Crystal record: C4H6N2Te2Ge (Pmmn)

This crystal was modelled from C4H6N2S2Sn (Pmmn) by replacing Sn by Ge, then replacing S by Te.

How was it computed?
The geometry is from HSE06+D3 (VASP, 520 eV cutoff) under symmetry constraints. Single-point runs followed with r2SCAN (our DFT code). Values from r2SCAN+D3(BJ) (our DFT code) follow a separate relaxation.

Computing times, on virtual CPUs of a shared AMD EPYC server
Method | k-points | One run
HSE06+D3 (VASP) | 2×2×3 | not given
r2SCAN+D3(BJ) (our DFT code) | 3×2×4 | 75 s on 1 CPU
r2SCAN (our DFT code) | 3×2×4 | 33 s on 2 CPUs
DD-r2SCANH (VASP) | 2×1×2 | not given
One run is the wall time to compute the 30-atom cell from scratch, at fixed geometry with those k-points, plus any analysis of its bands, orbitals and charges, which differs between methods. One run of DD-r2SCANH (VASP) leaves out the run for its permittivity. Semilocal runs correct the energies, forces and stresses of HSE06+D3 (VASP) for a coarse k-mesh, and a single run's time leaves them out.

Spin-orbit coupling is left out of the properties listed below, though the crystal holds Te. The formation energy's elemental references include diamond-cubic C. HSE06+D3 (VASP): In tests on layered crystals, this functional mostly had a layer's own lattice within 1%, but put the layers 2 to 3% too far apart. The HSE06+D3 k-mesh is coarse, which can put its gap about 0.05 eV off.

Where are the atoms?
The crystal is orthorhombic, Pmmn (No. 59, origin choice 1), with a = 8.376 Å, b = 11.466 Å, c = 5.497 Å. Its sites are H 4f (0.187, 0, 0.838), 8g (0.269, 0.0781, 0.589); C 4e (0, 0.1933, 0.104), 4f (0.203, 0, 0.642); N 4e (0, 0.1209, 0.256); Te 4e (0, 0.3131, 0.851); Ge 2a (0, 0, 0.482).

What does the calculation predict?
Band gap (eV): HSE06+D3 gives 3.75, r2SCAN+D3(BJ) gives 2.93, r2SCAN gives 3.14
Formation energy (eV/atom): r2SCAN+D3(BJ) gives 0.102
Volume per atom (Å³): HSE06+D3 gives 17.60, r2SCAN+D3(BJ) gives 16.44
Harmonic-mean electron mass (m_e): r2SCAN+D3(BJ) gives 1.171, r2SCAN gives 1.170

The hybrid DD-r2SCANH in the program VASP disagrees on the band gap, giving 5.26 eV. The machine-learned potential SevenNet-l3i5+D3(BJ) has no result, as it relaxes the crystal to another structure.

What is known of its stability?
At 0 K, rVV10 in our DFT code finds no imaginary vibration at the zone centre. In r2SCAN+D3(BJ) it is unstable against its elements.